Relaxed structures: Mg8S7Se

A uniaxial stress strained Mg8S7Se along [0001]. Positive strain is tensile. The atoms and the rest of the lattice relaxed, so that the only stress is the imposed one.

Mg8S7Se (P3m1), -1% uniaxial strain along [0001], relaxed in PBEsol (VASP):
{"group": "P3m1", "cell": {"a": 4.037, "c": 25.925}, "sites": [["Mg", "1a", 0, 0, 0.2492], ["Mg", "1a", 0, 0, 0.6194], ["Mg", "1a", 0, 0, 0.8778], ["Mg", "1b", "1/3", "2/3", 0.0017], ["Mg", "1b", "1/3", "2/3", 0.4958], ["Mg", "1c", "2/3", "1/3", 0.1254], ["Mg", "1c", "2/3", "1/3", 0.3719], ["Mg", "1c", "2/3", "1/3", 0.755], ["S", "1a", 0, 0, 0.3431], ["S", "1a", 0, 0, 0.9721], ["S", "1b", "1/3", "2/3", 0.0959], ["S", "1b", "1/3", "2/3", 0.59], ["S", "1c", "2/3", "1/3", 0.2196], ["S", "1c", "2/3", "1/3", 0.4662], ["S", "1c", "2/3", "1/3", 0.8489], ["Se", "1a", 0, 0, 0.7183]]}

Mg8S7Se (P3m1), -0.5% uniaxial strain along [0001], relaxed in PBEsol (VASP):
{"group": "P3m1", "cell": {"a": 4.031, "c": 26.056}, "sites": [["Mg", "1a", 0, 0, 0.2494], ["Mg", "1a", 0, 0, 0.6196], ["Mg", "1a", 0, 0, 0.878], ["Mg", "1b", "1/3", "2/3", 0.0018], ["Mg", "1b", "1/3", "2/3", 0.496], ["Mg", "1c", "2/3", "1/3", 0.1256], ["Mg", "1c", "2/3", "1/3", 0.3722], ["Mg", "1c", "2/3", "1/3", 0.7551], ["S", "1a", 0, 0, 0.3429], ["S", "1a", 0, 0, 0.9719], ["S", "1b", "1/3", "2/3", 0.0957], ["S", "1b", "1/3", "2/3", 0.5898], ["S", "1c", "2/3", "1/3", 0.2195], ["S", "1c", "2/3", "1/3", 0.466], ["S", "1c", "2/3", "1/3", 0.8487], ["Se", "1a", 0, 0, 0.7181]]}

Mg8S7Se (P3m1), +0.5% uniaxial strain along [0001], relaxed in PBEsol (VASP):
{"group": "P3m1", "cell": {"a": 4.019, "c": 26.318}, "sites": [["Mg", "1a", 0, 0, 0.2497], ["Mg", "1a", 0, 0, 0.62], ["Mg", "1a", 0, 0, 0.8783], ["Mg", "1b", "1/3", "2/3", 0.0021], ["Mg", "1b", "1/3", "2/3", 0.4963], ["Mg", "1c", "2/3", "1/3", 0.1259], ["Mg", "1c", "2/3", "1/3", 0.3726], ["Mg", "1c", "2/3", "1/3", 0.7553], ["S", "1a", 0, 0, 0.3426], ["S", "1a", 0, 0, 0.9716], ["S", "1b", "1/3", "2/3", 0.0953], ["S", "1b", "1/3", "2/3", 0.5896], ["S", "1c", "2/3", "1/3", 0.2191], ["S", "1c", "2/3", "1/3", 0.4658], ["S", "1c", "2/3", "1/3", 0.8483], ["Se", "1a", 0, 0, 0.7178]]}

Mg8S7Se (P3m1), +1% uniaxial strain along [0001], relaxed in PBEsol (VASP):
{"group": "P3m1", "cell": {"a": 4.013, "c": 26.449}, "sites": [["Mg", "1a", 0, 0, 0.2498], ["Mg", "1a", 0, 0, 0.6202], ["Mg", "1a", 0, 0, 0.8785], ["Mg", "1b", "1/3", "2/3", 0.0023], ["Mg", "1b", "1/3", "2/3", 0.4965], ["Mg", "1c", "2/3", "1/3", 0.126], ["Mg", "1c", "2/3", "1/3", 0.3728], ["Mg", "1c", "2/3", "1/3", 0.7554], ["S", "1a", 0, 0, 0.3424], ["S", "1a", 0, 0, 0.9714], ["S", "1b", "1/3", "2/3", 0.0952], ["S", "1b", "1/3", "2/3", 0.5894], ["S", "1c", "2/3", "1/3", 0.2189], ["S", "1c", "2/3", "1/3", 0.4657], ["S", "1c", "2/3", "1/3", 0.8481], ["Se", "1a", 0, 0, 0.7177]]}

Mg8S7Se (P3m1), +1% uniaxial strain along [0001], other dimensions held, relaxed in PBEsol (VASP):
{"group": "P3m1", "cell": {"a": 4.025, "c": 26.449}, "sites": [["Mg", "1a", 0, 0, 0.2498], ["Mg", "1a", 0, 0, 0.6201], ["Mg", "1a", 0, 0, 0.8784], ["Mg", "1b", "1/3", "2/3", 0.0022], ["Mg", "1b", "1/3", "2/3", 0.4964], ["Mg", "1c", "2/3", "1/3", 0.126], ["Mg", "1c", "2/3", "1/3", 0.3727], ["Mg", "1c", "2/3", "1/3", 0.7554], ["S", "1a", 0, 0, 0.3425], ["S", "1a", 0, 0, 0.9715], ["S", "1b", "1/3", "2/3", 0.0952], ["S", "1b", "1/3", "2/3", 0.5895], ["S", "1c", "2/3", "1/3", 0.219], ["S", "1c", "2/3", "1/3", 0.4657], ["S", "1c", "2/3", "1/3", 0.8482], ["Se", "1a", 0, 0, 0.7178]]}
